Relaxed structures from a DFT study of interstitial Ti in SiC (F-43m)

They can include metastable forms and reference structures, such as a clean host or a free molecule. Learned potentials proposed many of the starting structures, and made any amorphous part.

A periodic cell (C36Si36Ti, charge +3, atomic moments summing to 0.4 μB), relaxed in r2SCAN:
73
Lattice="0 -4.3567 8.7134 8.7134 0 4.3567 -4.3567 8.7134 0" pbc="T T T"
C 1.101 1.086 1.08
C -1.09 3.261 1.087
Si 2.176 0.019 2.197
Si 0.017 2.175 2.16
Si 2.166 4.34 2.177
Si -2.166 4.355 2.178
Si 0.022 6.539 2.198
C -1.064 1.057 3.218
C 1.088 -1.081 3.258
C 3.271 1.086 3.264
C 1.09 3.253 3.26
C -1.087 5.446 3.263
C 3.225 5.42 3.295
C 1.097 7.628 3.273
Si 0.006 -0.004 4.347
Si 2.204 2.18 4.333
Si 0.05 4.393 4.314
Si -2.168 6.561 4.332
Si 4.358 0 4.353
Si 8.667 0.038 4.397
Si 6.533 2.157 4.375
Si 4.352 4.352 4.36
Si 2.161 6.542 4.373
C 3.279 -1.097 5.439
C 1.133 1.062 5.414
C 5.444 1.079 5.447
C -1.054 3.305 5.415
C 3.264 3.268 5.435
C -3.288 5.49 5.407
C 3.266 7.611 5.446
C 1.09 5.442 5.456
C 5.421 5.425 5.483
Si -0.003 -2.18 6.54
Si 4.377 -2.163 6.525
Si 2.202 -0.023 6.525
Si 6.525 -0.018 6.515
Ti -2.179 2.187 6.533
Si 0.226 2.158 6.532
Si 4.342 2.169 6.506
Si 2.203 4.371 6.525
Si -2.171 4.607 6.526
Si 4.343 6.543 6.556
C 1.096 -1.095 7.616
C 5.455 -1.089 7.621
C 3.262 1.092 7.614
C -3.297 3.313 7.644
C 1.121 3.291 7.634
C 5.424 3.279 7.588
C 3.268 5.443 7.622
C -1.058 5.493 7.649
C -1.038 1.071 7.66
Si 6.528 2.152 8.482
Si 2.179 -2.169 8.728
Si 6.526 -2.202 8.697
Si 4.31 -0.039 8.666
Si 2.18 2.172 8.71
Si 0.008 4.368 8.718
Si 4.352 4.366 8.703
Si 0.051 -0.037 8.753
Si -2.17 2.163 8.937
C 5.44 -3.264 9.8
C 3.263 -1.087 9.81
C 7.633 -1.118 9.78
C 1.096 1.095 9.808
C 5.4 1.069 9.767
C -1.068 3.29 9.837
C 3.236 3.293 9.788
Si 4.339 -2.201 10.885
Si 6.529 -0.206 10.894
Si 4.132 2.165 10.894
Si 2.154 4.377 10.897
C 7.621 -3.265 11.975
C 5.427 -1.127 12

A periodic cell (C72Si72Ti, charge +4), relaxed in r2SCAN:
145
Lattice="-8.7134 -6.535 6.535 -8.7134 -6.535 -6.535 8.7134 -6.535 6.535" pbc="T T T"
Si -8.734 -8.711 -4.321
Si -6.539 -6.511 -4.32
C -9.808 -9.808 -3.258
C -5.447 -9.802 -3.266
C -7.624 -7.626 -3.266
C -5.443 -5.438 -3.259
Si -13.049 -10.855 -2.182
Si -10.891 -8.713 -2.179
Si -6.534 -8.713 -2.178
Si -8.707 -6.533 -2.179
Si -4.36 -6.534 -2.177
C -9.795 -11.971 -1.083
C -14.134 -11.938 -1.064
C -11.974 -9.792 -1.085
C -7.624 -9.802 -1.092
C -3.262 -9.809 -1.099
C -9.808 -7.619 -1.1
C -5.446 -7.625 -1.091
C -3.274 -5.455 -1.083
Si -13.054 -13.053 0.018
Si -10.896 -10.891 -0.005
Si -6.54 -10.916 -0.037
Si -2.182 -10.886 -0.001
Si -8.735 -8.717 -0.036
Si -4.335 -8.71 -0.036
Si -6.53 -6.511 -0.036
Si -2.173 -6.536 -0.006
Si -0.015 -4.375 0.017
Si -4.358 -4.348 -0.009
Si -2.215 -2.175 0.022
Si -0.053 -13.018 0.053
C -5.42 -9.829 1.046
C -7.648 -7.599 1.046
C -9.795 -14.152 1.098
C -14.134 -14.134 1.133
C -11.977 -11.975 1.096
C -7.617 -11.983 1.086
C -3.264 -11.987 1.083
C 1.097 -11.98 1.091
C -9.805 -9.792 1.087
C -1.081 -9.81 1.081
C -3.264 -7.635 1.088
C 1.088 -7.634 1.098
C -1.091 -5.453 1.096
C -5.452 -5.444 1.087
C -3.275 -3.274 1.098
C 1.065 -3.293 1.131
C -1.092 -1.1 1.091
Si -6.535 -8.715 1.93
Si -8.766 -10.945 2.126
Si -4.303 -6.482 2.126
Si -13.048 -15.252 2.215
Si -10.896 -13.076 2.18
Si -6.539 -13.106 2.153
Si -2.182 -13.071 2.184
Si -13.075 -10.886 2.184
Si -4.34 -10.909 2.161
Si 0.003 -10.884 2.187
Si -10.927 -8.716 2.157
Si -2.14 -8.71 2.156
Si 2.179 -8.714 2.19
Si 0.007 -6.542 2.184
Si -2.173 -4.351 2.178
Si 2.182 -4.382 2.214
C -5.421 -12.024 3.241
C -7.648 -9.827 3.244
C -3.224 -9.829 3.242
C -9.844 -7.598 3.243
C -5.42 -7.601 3.244
C -9.808 -16.327 3.262
C -5.446 -16.335 3.268
C -11.975 -14.154 3.278
C -7.623 -14.162 3.268
C -3.261 -14.169 3.262
C -9.804 -11.983 3.279
C -1.08 -11.991 3.261
C -11.98 -9.801 3.268
C 1.09 -9.803 3.269
C -1.088 -7.625 3.27
C 3.268 -7.625 3.268
C 1.087 -5.455 3.276
C -3.264 -5.443 3.278
Si -8.734 -17.392 4.359
Si -10.891 -15.249 4.357
Si -6.535 -15.249 4.357
Si -8.734 -13.107 4.354
Si -4.335 -13.106 4.36
Si -6.535 -11.141 4.357
Si -10.927 -10.914 4.353
Si -2.14 -10.914 4.361
Si 2.18 -10.882 4.357
Si -8.961 -8.713 4.357
Ti -6.534 -8.714 4.356
Si -4.109 -8.713 4.355
Si 0.009 -8.714 4.357
Si 4.349 -8.713 4.356
Si -2.142 -6.513 4.353
Si 2.178 -6.546 4.356
Si -6.534 -6.287 4.356
Si 0.004 -4.359 4.357
Si 4.352 -4.358 4.355
C -7.623 -16.336 5.445
C -5.445 -14.162 5.445
C -3.264 -11.983 5.435
C 1.088 -11.972 5.438
C -1.088 -9.801 5.446
C 3.268 -9.801 5.445
C 1.09 -7.624 5.445
C 5.445 -7.625 5.445
C 3.269 -5.454 5.437
C -9.808 -14.17 5.452
C -7.648 -12.025 5.472
C -9.844 -9.829 5.472
C -5.421 -9.827 5.469
C -7.647 -7.601 5.469
C -3.226 -7.598 5.471
Si -8.708 -15.25 6.537
Si -4.36 -15.248 6.537
Si -2.173 -13.076 6.535
Si 0.007 -10.886 6.53
Si 2.179 -8.713 6.524
Si 0.002 -6.544 6.526
Si 4.35 -6.54 6.529
Si -6.539 -17.39 6.561
Si -6.529 -13.108 6.56
Si -4.303 -10.945 6.588
Si -2.142 -8.716 6.557
Si -6.535 -8.713 6.782
C -5.443 -16.329 7.633
C -3.275 -14.153 7.615
C -5.453 -11.983 7.627
C -1.091 -11.975 7.618
C -3.264 -9.792 7.627
C 1.087 -9.793 7.615
C 3.27 -7.632 7.615
Si -4.358 -13.079 8.722
Si -0.015 -13.053 8.696
Si -2.173 -10.891 8.719
Si 2.183 -10.855 8.688
Si 0.004 -8.712 8.712
Si 4.353 -8.714 8.711
C -3.275 -11.972 9.796
C 1.066 -11.939 9.776
Si -2.215 -13.048 10.896
C -1.09 -11.979 11.97

A periodic cell (C72Si72Ti, charge +2, atomic moments summing to 1 μB), relaxed in r2SCAN:
145
Lattice="-8.7134 -6.535 6.535 -8.7134 -6.535 -6.535 8.7134 -6.535 6.535" pbc="T T T"
C -9.81 -7.627 -5.44
Si -8.729 -8.707 -4.332
Si -6.535 -6.515 -4.33
C -9.808 -9.802 -3.261
C -5.447 -9.803 -3.263
C -7.622 -7.622 -3.265
C -5.443 -5.435 -3.26
Si -13.05 -10.855 -2.183
Si -10.893 -8.706 -2.181
Si -6.535 -8.712 -2.178
Si -8.708 -6.532 -2.179
Si -4.361 -6.533 -2.176
C -9.8 -11.972 -1.088
C -14.127 -11.921 -1.058
C -11.975 -9.786 -1.089
C -7.625 -9.802 -1.094
C -3.264 -9.803 -1.095
C -9.806 -7.619 -1.1
C -5.448 -7.622 -1.09
C -3.276 -5.452 -1.084
Si -13.057 -13.054 0.013
Si -0.04 -13.027 0.043
Si -10.899 -10.888 -0.008
Si -6.541 -10.913 -0.03
Si -2.184 -10.883 0.003
Si -8.735 -8.717 -0.029
Si -4.343 -8.708 -0.024
Si 0.004 -8.709 0.003
Si -6.535 -6.516 -0.023
Si -2.172 -6.532 -0.005
Si -0.005 -4.359 0.006
Si -4.359 -4.347 -0.007
Si -2.204 -2.173 0.016
C -5.426 -9.825 1.045
C -7.653 -7.6 1.048
C -9.798 -14.153 1.097
C -14.13 -14.133 1.133
C -11.979 -11.974 1.094
C -7.623 -11.992 1.074
C -3.268 -11.978 1.089
C 1.097 -11.973 1.095
C -9.812 -9.8 1.079
C -1.082 -9.804 1.084
C -3.261 -7.628 1.084
C 1.088 -7.627 1.097
C -5.453 -5.437 1.084
C -1.089 -5.444 1.09
C -3.276 -3.267 1.096
C 1.068 -3.288 1.133
Si -6.583 -8.757 1.963
Si -8.755 -10.94 2.136
Si -4.317 -6.492 2.135
Si -13.049 -15.253 2.208
Si -8.712 -15.24 2.179
Si -4.361 -15.242 2.176
Si -10.9 -13.075 2.181
Si -6.54 -13.087 2.162
Si -2.185 -13.065 2.185
Si -13.072 -10.885 2.182
Si -4.353 -10.894 2.174
Si 0.003 -10.882 2.186
Si -10.918 -8.716 2.157
Si -2.153 -8.708 2.163
Si 2.179 -8.709 2.188
Si 0.002 -6.535 2.18
Si 2.181 -4.378 2.208
Si -2.173 -4.348 2.175
C -7.684 -9.854 3.204
C -3.223 -9.825 3.245
C -9.846 -7.597 3.242
C -5.419 -7.564 3.237
C -9.808 -16.322 3.268
C -5.448 -16.328 3.266
C -11.978 -14.155 3.28
C -7.624 -14.156 3.268
C -3.267 -14.16 3.264
C -9.815 -11.991 3.273
C -5.432 -12.005 3.25
C -1.08 -11.986 3.264
C -11.982 -9.799 3.268
C 1.09 -9.799 3.27
C -1.089 -7.621 3.267
C 3.268 -7.625 3.273
C 1.085 -5.453 3.276
C -3.264 -5.436 3.272
Si -8.931 -8.755 4.314
Si -8.734 -17.392 4.361
Si -10.892 -15.242 4.361
Si -6.536 -15.24 4.357
Si -8.727 -13.088 4.354
Si -4.346 -13.086 4.359
Si -6.538 -11.053 4.357
Si -10.92 -10.911 4.352
Si -2.149 -10.91 4.363
Si 2.179 -10.882 4.358
Si -4.141 -8.756 4.399
Ti -6.536 -8.668 4.357
Si 0.003 -8.712 4.356
Si 4.353 -8.712 4.359
Si -2.155 -6.516 4.353
Si 2.177 -6.542 4.356
Si -6.533 -6.272 4.354
Si 0 -4.356 4.356
Si 4.354 -4.356 4.357
C -9.807 -18.507 5.442
C -7.622 -16.33 5.448
C -5.446 -14.156 5.446
C -3.255 -11.99 5.441
C 1.088 -11.97 5.441
C -1.088 -9.799 5.447
C 3.267 -9.797 5.446
C 1.087 -7.624 5.441
C 5.444 -7.62 5.448
C 3.269 -5.453 5.437
C -9.804 -14.163 5.451
C -7.641 -12.007 5.464
C -5.387 -9.853 5.511
C -9.847 -9.825 5.47
C -7.653 -7.564 5.476
C -3.226 -7.598 5.472
Si -4.359 -15.24 6.535
Si -2.171 -13.075 6.535
Si 0.003 -10.884 6.533
Si 2.177 -8.706 6.526
Si -0.002 -6.542 6.524
Si 4.353 -6.533 6.534
Si -6.536 -17.392 6.56
Si -6.532 -13.089 6.552
Si -4.316 -10.941 6.579
Si -2.153 -8.716 6.557
Si -6.487 -8.756 6.752
C -5.442 -16.323 7.635
C -3.273 -14.153 7.618
C -5.449 -11.992 7.639
C -1.091 -11.974 7.621
C -3.259 -9.8 7.635
C 1.086 -9.786 7.614
C 3.268 -7.625 7.617
Si -4.357 -13.077 8.724
Si -0.013 -13.054 8.701
Si -2.172 -10.889 8.722
Si 2.18 -10.855 8.688
C -3.272 -11.972 9.801
C 1.058 -11.921 9.77
Si -2.203 -13.05 10.896

A periodic cell (C72Si72Ti), relaxed in r2SCAN:
145
Lattice="-8.7134 -6.535 6.535 -8.7134 -6.535 -6.535 8.7134 -6.535 6.535" pbc="T T T"
C -9.815 -7.624 -5.437
Si -8.725 -8.707 -4.341
Si -6.54 -6.516 -4.34
C -9.805 -9.802 -3.265
C -5.449 -9.799 -3.266
C -7.625 -7.619 -3.268
C -5.448 -5.432 -3.264
Si -13.057 -10.862 -2.182
Si -10.894 -8.71 -2.184
Si -6.538 -8.71 -2.183
Si -4.364 -6.53 -2.182
C -9.798 -11.97 -1.088
C -14.136 -11.923 -1.062
C -11.978 -9.79 -1.09
C -7.626 -9.801 -1.096
C -3.265 -9.799 -1.103
C -9.81 -7.621 -1.107
C -5.452 -7.617 -1.097
C -3.28 -5.448 -1.089
Si -13.074 -13.063 -0.003
Si -4.361 -13.066 -0.002
Si -0.034 -13.034 0.037
Si -10.903 -10.89 -0.008
Si -6.538 -10.911 -0.03
Si -2.188 -10.879 0.002
Si -8.742 -8.713 -0.035
Si -4.339 -8.704 -0.03
Si -0.003 -8.707 0.003
Si -6.539 -6.5 -0.036
Si -2.175 -6.527 -0.007
Si -0.002 -4.354 -0.003
Si -4.36 -4.344 -0.008
Si -2.205 -2.169 0.017
C -5.418 -9.828 1.025
C -7.671 -7.573 1.01
C -9.794 -14.152 1.1
C -14.147 -14.139 1.119
C -11.986 -11.976 1.09
C -7.621 -11.982 1.084
C -3.272 -11.978 1.089
C 1.09 -11.962 1.1
C -9.816 -9.796 1.078
C -1.091 -9.797 1.086
C -3.265 -7.623 1.081
C 1.085 -7.631 1.103
C -5.454 -5.429 1.078
C -1.091 -5.441 1.09
C -3.279 -3.265 1.096
C 1.075 -3.282 1.119
Si -6.552 -8.696 1.905
Si -8.746 -10.913 2.14
Si -4.332 -6.498 2.138
Si -13.059 -15.249 2.196
Si -8.711 -15.242 2.181
Si -4.364 -15.244 2.178
Si -10.899 -13.07 2.176
Si -6.537 -13.084 2.166
Si -2.188 -13.066 2.185
Si -13.073 -10.885 2.178
Si -4.357 -10.89 2.173
Si -0.005 -10.878 2.185
Si -10.913 -8.711 2.16
Si -2.167 -8.707 2.167
Si 2.176 -8.708 2.189
Si -0.003 -6.532 2.179
Si 2.183 -4.371 2.196
Si -2.176 -4.348 2.176
C -7.669 -9.784 3.164
C -9.849 -7.591 3.242
C -5.455 -7.579 3.165
C -9.805 -16.321 3.271
C -5.453 -16.33 3.266
C -11.983 -14.15 3.272
C -7.623 -14.156 3.267
C -3.268 -14.165 3.265
C -9.807 -11.981 3.268
C -5.423 -12.019 3.251
C -1.086 -11.984 3.264
C -11.983 -9.799 3.266
C -3.232 -9.823 3.251
C 1.083 -9.792 3.27
C -1.094 -7.618 3.267
C 3.268 -7.628 3.275
C 1.086 -5.451 3.271
C -3.268 -5.435 3.269
Ti -6.529 -8.719 4.293
Si -8.733 -17.397 4.366
Si -10.895 -15.241 4.354
Si -6.537 -15.242 4.361
Si -8.729 -13.088 4.354
Si -4.339 -13.091 4.368
Si -0.002 -13.065 4.351
Si -10.916 -10.906 4.353
Si -2.159 -10.909 4.366
Si 2.173 -10.875 4.351
Si -8.92 -8.671 4.404
Si -0.005 -8.708 4.358
Si 4.355 -8.711 4.358
Si -2.162 -6.514 4.355
Si 2.176 -6.54 4.353
Si -6.571 -6.324 4.402
Si 0.001 -4.355 4.353
Si 4.353 -4.353 4.353
Si -6.463 -11.1 4.462
Si -4.148 -8.785 4.461
C -9.814 -18.502 5.449
C -9.811 -14.161 5.447
C -5.447 -14.161 5.45
C 1.083 -11.96 5.427
C -1.089 -9.798 5.448
C 3.265 -9.795 5.442
C 1.085 -7.62 5.443
C 5.442 -7.619 5.446
C 3.267 -5.454 5.432
C -7.628 -16.327 5.45
C -7.654 -12.033 5.482
C -3.252 -11.995 5.45
C -5.364 -9.877 5.521
C -9.854 -9.826 5.47
C -7.69 -7.569 5.484
C -3.217 -7.59 5.481
Si -4.359 -15.244 6.536
Si -2.171 -13.077 6.534
Si -0.002 -10.884 6.532
Si 2.175 -8.707 6.527
Si -0.003 -6.536 6.531
Si -6.542 -17.392 6.556
Si -6.528 -13.095 6.56
Si -4.313 -10.931 6.582
Si -2.155 -8.718 6.559
Si -6.524 -8.722 6.674
C -5.445 -16.321 7.636
C -3.273 -14.154 7.621
C -5.445 -11.998 7.645
C -1.095 -11.971 7.622
C -3.251 -9.798 7.647
C 1.085 -9.789 7.615
C 3.266 -7.626 7.616
Si -4.358 -13.079 8.726
Si -0.013 -13.053 8.698
Si -2.17 -10.885 8.727
Si 2.175 -10.864 8.694
C -3.276 -11.97 9.801
C 1.058 -11.93 9.778
Si -2.202 -13.045 10.898

A periodic cell (C72Si72Ti, charge +1, atomic moments summing to 0.6 μB), relaxed in r2SCAN:
145
Lattice="-8.7134 -6.535 6.535 -8.7134 -6.535 -6.535 8.7134 -6.535 6.535" pbc="T T T"
C -9.812 -7.626 -5.441
Si -8.728 -8.706 -4.335
Si -6.535 -6.516 -4.334
C -9.808 -9.8 -3.262
C -5.448 -9.802 -3.262
C -7.623 -7.621 -3.266
C -5.445 -5.434 -3.26
Si -13.05 -10.855 -2.183
Si -4.361 -10.89 -2.177
Si -10.892 -8.703 -2.181
Si -6.537 -8.71 -2.178
Si -8.709 -6.531 -2.179
Si -4.364 -6.533 -2.175
C -9.801 -11.972 -1.089
C -14.124 -11.915 -1.055
C -11.974 -9.783 -1.09
C -7.627 -9.801 -1.094
C -3.265 -9.801 -1.095
C -9.805 -7.617 -1.1
C -5.451 -7.621 -1.089
C -3.28 -5.451 -1.085
Si -13.062 -13.054 0.008
Si -4.36 -13.066 0.001
Si -0.036 -13.028 0.042
Si -10.899 -10.887 -0.007
Si -6.542 -10.911 -0.028
Si -2.186 -10.882 0.005
Si -8.735 -8.714 -0.027
Si -4.344 -8.706 -0.022
Si 0.002 -8.707 0.003
Si -6.538 -6.514 -0.021
Si -2.174 -6.532 -0.005
Si -0.005 -4.356 0.004
Si -4.361 -4.345 -0.006
Si -2.205 -2.173 0.017
C -5.425 -9.826 1.043
C -7.655 -7.596 1.048
C -9.8 -14.152 1.095
C -14.132 -14.135 1.13
C -11.98 -11.973 1.092
C -7.624 -11.989 1.078
C -3.27 -11.977 1.092
C 1.096 -11.969 1.097
C -9.813 -9.797 1.079
C -1.083 -9.801 1.085
C -3.262 -7.626 1.084
C 1.086 -7.626 1.099
C -5.455 -5.433 1.083
C -1.091 -5.443 1.089
C -3.279 -3.265 1.097
C 1.067 -3.289 1.134
Si -6.575 -8.753 1.964
Si -8.751 -10.928 2.139
Si -4.325 -6.494 2.137
Si -13.052 -15.251 2.207
Si -8.715 -15.237 2.18
Si -4.362 -15.24 2.178
Si -10.9 -13.073 2.18
Si -6.541 -13.085 2.165
Si -2.185 -13.064 2.185
Si -13.073 -10.885 2.181
Si -4.357 -10.89 2.177
Si 0.002 -10.88 2.187
Si -10.917 -8.715 2.158
Si -2.158 -8.708 2.165
Si 2.178 -8.707 2.188
Si -0.001 -6.533 2.18
Si 2.181 -4.377 2.207
Si -2.175 -4.348 2.175
C -7.686 -9.831 3.196
C -3.227 -9.825 3.247
C -9.851 -7.593 3.241
C -5.434 -7.552 3.222
C -9.81 -16.319 3.271
C -5.449 -16.326 3.267
C -11.98 -14.153 3.279
C -7.626 -14.155 3.268
C -3.267 -14.158 3.265
C -9.814 -11.988 3.271
C -5.434 -12.004 3.253
C -1.081 -11.984 3.265
C -11.984 -9.799 3.268
C 1.089 -9.796 3.271
C -1.091 -7.62 3.268
C 3.267 -7.625 3.275
C 1.083 -5.453 3.276
C -3.265 -5.435 3.269
Si -8.94 -8.761 4.316
Si -6.525 -6.261 4.346
Si -8.736 -17.392 4.362
Si -10.894 -15.239 4.361
Si -6.537 -15.238 4.359
Si -8.728 -13.086 4.355
Si -4.347 -13.085 4.362
Si -6.517 -11.039 4.381
Si -10.922 -10.91 4.352
Si -2.153 -10.908 4.365
Si 2.178 -10.88 4.358
Si -4.162 -8.771 4.41
Ti -6.546 -8.655 4.363
Si 0 -8.71 4.356
Si 4.352 -8.711 4.359
Si -2.161 -6.516 4.353
Si 2.176 -6.54 4.357
Si -0.002 -4.355 4.356
C -9.809 -18.505 5.446
C -7.624 -16.329 5.449
C -5.447 -14.156 5.448
C -3.255 -11.991 5.445
C 1.086 -11.967 5.44
C -1.09 -9.798 5.448
C 3.265 -9.795 5.447
C 1.085 -7.622 5.442
C 5.442 -7.619 5.448
C 3.268 -5.452 5.438
C -9.805 -14.161 5.451
C -7.643 -12.006 5.463
C -5.382 -9.863 5.52
C -9.855 -9.829 5.473
C -7.662 -7.554 5.475
C -3.232 -7.6 5.468
Si -4.359 -15.239 6.536
Si -2.173 -13.075 6.535
Si -0.001 -10.882 6.534
Si 2.175 -8.704 6.528
Si -0.004 -6.539 6.527
Si -6.535 -17.393 6.559
Si -6.532 -13.087 6.552
Si -4.317 -10.935 6.582
Si -2.159 -8.716 6.556
Si -6.475 -8.773 6.743
C -5.443 -16.321 7.635
C -3.275 -14.152 7.62
C -5.449 -11.993 7.641
C -1.095 -11.971 7.621
C -3.257 -9.798 7.641
C 1.083 -9.783 7.615
C 3.267 -7.623 7.618
Si -4.359 -13.077 8.725
Si -0.016 -13.05 8.701
Si -2.173 -10.887 8.725
Si 2.177 -10.855 8.689
C -3.275 -11.971 9.803
C 1.051 -11.914 9.766
Si -2.203 -13.047 10.898

A periodic cell (C72Si72Ti, charge +3, atomic moments summing to 0.4 μB), relaxed in r2SCAN:
145
Lattice="-8.7134 -6.535 6.535 -8.7134 -6.535 -6.535 8.7134 -6.535 6.535" pbc="T T T"
Si -8.733 -8.707 -4.326
Si -6.538 -6.511 -4.327
C -9.808 -9.804 -3.259
C -5.447 -9.801 -3.266
C -7.623 -7.622 -3.266
C -5.443 -5.435 -3.26
Si -13.049 -10.856 -2.184
Si -10.891 -8.708 -2.179
Si -6.535 -8.711 -2.179
Si -8.707 -6.532 -2.179
Si -4.361 -6.532 -2.178
C -9.796 -11.97 -1.086
C -14.128 -11.928 -1.061
C -11.974 -9.788 -1.087
C -7.624 -9.8 -1.093
C -3.263 -9.805 -1.099
C -9.806 -7.616 -1.099
C -5.447 -7.622 -1.091
C -3.276 -5.452 -1.086
Si -13.056 -13.051 0.013
Si -10.898 -10.888 -0.008
Si -6.539 -10.913 -0.033
Si -2.183 -10.884 0.001
Si -8.732 -8.713 -0.032
Si -4.337 -8.708 -0.031
Si -6.532 -6.512 -0.029
Si -2.173 -6.533 -0.008
Si -0.011 -4.367 0.011
Si -4.359 -4.346 -0.009
Si -2.209 -2.172 0.02
Si -0.044 -13.024 0.051
C -5.42 -9.829 1.045
C -9.797 -14.152 1.095
C -14.136 -14.132 1.128
C -11.977 -11.973 1.093
C -7.619 -11.985 1.083
C -3.265 -11.982 1.087
C 1.097 -11.973 1.094
C -9.81 -9.789 1.081
C -1.081 -9.805 1.082
C -7.647 -7.599 1.051
C -3.261 -7.631 1.083
C 1.087 -7.629 1.097
C -5.453 -5.438 1.083
C -1.091 -5.448 1.091
C -3.276 -3.269 1.096
C 1.063 -3.292 1.131
C -1.096 -1.095 1.095
Si -6.546 -8.732 1.943
Si -8.762 -10.932 2.124
Si -4.312 -6.489 2.127
Si -13.052 -15.248 2.209
Si -8.711 -15.243 2.177
Si -4.361 -15.244 2.177
Si -10.896 -13.073 2.178
Si -6.539 -13.098 2.157
Si -2.184 -13.067 2.186
Si -13.073 -10.884 2.182
Si -4.345 -10.902 2.167
Si 0.003 -10.881 2.187
Si -10.921 -8.713 2.16
Si -2.147 -8.708 2.157
Si 2.179 -8.711 2.188
Si 0.004 -6.537 2.181
Si 2.181 -4.378 2.209
Si -2.174 -4.349 2.175
C -5.426 -12.016 3.247
C -7.662 -9.818 3.22
C -3.222 -9.83 3.241
C -9.842 -7.596 3.247
C -5.422 -7.581 3.232
C -9.808 -16.323 3.265
C -5.447 -16.331 3.267
C -11.977 -14.152 3.277
C -7.623 -14.159 3.266
C -3.263 -14.164 3.264
C -9.805 -11.983 3.272
C -1.08 -11.987 3.264
C -11.981 -9.799 3.268
C 1.09 -9.799 3.27
C -1.088 -7.622 3.267
C 3.267 -7.623 3.27
C 1.086 -5.453 3.275
C -3.264 -5.439 3.271
Si -8.947 -8.729 4.349
Si -8.734 -17.392 4.36
Si -10.893 -15.244 4.357
Si -6.535 -15.244 4.357
Si -8.732 -13.099 4.351
Si -4.339 -13.097 4.361
Si -6.537 -11.106 4.357
Si -10.924 -10.911 4.351
Si -2.146 -10.911 4.362
Si 2.179 -10.881 4.357
Ti -6.535 -8.699 4.356
Si -4.123 -8.731 4.365
Si 0.006 -8.711 4.356
Si 4.351 -8.711 4.357
Si -2.149 -6.512 4.35
Si 2.178 -6.542 4.356
Si -6.533 -6.279 4.355
Si 0.003 -4.356 4.357
Si 4.353 -4.356 4.355
C -9.804 -18.51 5.441
C -7.623 -16.332 5.446
C -9.806 -14.166 5.449
C -5.446 -14.159 5.447
C -3.264 -11.983 5.44
C 1.088 -11.97 5.439
C -1.088 -9.799 5.446
C 3.267 -9.797 5.444
C 1.089 -7.623 5.443
C 5.444 -7.622 5.446
C 3.27 -5.453 5.437
C -7.646 -12.018 5.466
C -9.848 -9.829 5.472
C -5.407 -9.817 5.493
C -7.648 -7.581 5.479
C -3.228 -7.596 5.465
Si -8.709 -15.246 6.536
Si -4.359 -15.244 6.536
Si -2.173 -13.074 6.536
Si 0.004 -10.884 6.532
Si 2.178 -8.709 6.525
Si 0 -6.541 6.526
Si 4.353 -6.535 6.532
Si -6.537 -17.392 6.559
Si -6.53 -13.099 6.556
Si -4.308 -10.932 6.589
Si -2.149 -8.713 6.553
Si -6.524 -8.729 6.769
C -5.442 -16.325 7.633
C -3.274 -14.152 7.618
C -5.451 -11.984 7.629
C -1.092 -11.973 7.62
C -3.26 -9.79 7.632
C 1.086 -9.789 7.615
C 3.27 -7.628 7.615
Si -4.358 -13.076 8.722
Si -0.013 -13.051 8.7
Si -2.172 -10.888 8.721
Si 2.181 -10.856 8.688
C -3.274 -11.97 9.798
C 1.06 -11.929 9.772
Si -2.208 -13.046 10.898

A periodic cell (C36Si36Ti, charge +4), relaxed in HSE06:
73
Lattice="0 -4.3567 8.7134 8.7134 0 4.3567 -4.3567 8.7134 0" pbc="T T T"
C 1.104 1.088 1.077
C -1.094 3.264 1.083
Si 2.177 0.023 2.201
Si 0.018 2.179 2.155
Si 2.159 4.34 2.174
Si -2.167 4.358 2.175
Si 0.024 6.539 2.202
C -1.063 1.062 3.222
C 1.09 -1.082 3.258
C 3.27 1.086 3.267
C 1.083 3.257 3.267
C -1.092 5.445 3.265
C 3.225 5.421 3.292
C 1.096 7.627 3.275
Si 0.012 -0.008 4.345
Si 2.205 2.183 4.332
Si 0.043 4.398 4.314
Si -2.167 6.565 4.334
Si 4.358 0 4.354
Si 8.673 0.039 4.396
Si 6.532 2.151 4.376
Si 4.348 4.347 4.362
Si 2.158 6.543 4.374
C 3.279 -1.095 5.44
C 1.134 1.064 5.417
C 5.444 1.078 5.449
C -1.076 3.278 5.428
C 3.263 3.268 5.435
C -3.28 5.482 5.414
C 3.275 7.613 5.441
C 1.086 5.44 5.458
C 5.421 5.43 5.477
Si 0.002 -2.179 6.541
Si 4.379 -2.156 6.525
Si 2.207 -0.022 6.528
Si 6.528 -0.02 6.511
Ti -2.177 2.173 6.532
Si 0.246 2.18 6.523
Si 4.338 2.168 6.502
Si 2.207 4.372 6.524
Si -2.17 4.599 6.53
Si 4.343 6.544 6.56
C 1.092 -1.087 7.615
C 5.461 -1.088 7.623
C -1.077 1.075 7.634
C 3.269 1.091 7.621
C -3.274 3.284 7.632
C 1.125 3.294 7.638
C 5.419 3.282 7.583
C 3.271 5.443 7.622
C -1.062 5.491 7.646
Si 6.534 2.171 8.466
Si 2.179 -2.157 8.728
Si 6.528 -2.206 8.694
Si 0.041 -0.04 8.75
Si 4.317 -0.045 8.668
Si 2.18 2.169 8.71
Si 0.009 4.367 8.721
Si 4.35 4.365 8.702
Si -2.178 2.188 8.954
C 5.439 -3.262 9.799
C 3.266 -1.082 9.811
C 7.642 -1.125 9.774
C 1.086 1.094 9.8
C 5.432 1.074 9.79
C -1.063 3.294 9.844
C 3.23 3.296 9.784
Si 4.334 -2.204 10.885
Si 6.529 -0.247 10.891
Si 4.114 2.182 10.897
Si 2.149 4.377 10.899
C 7.626 -3.269 11.974
C 5.421 -1.135 12.004
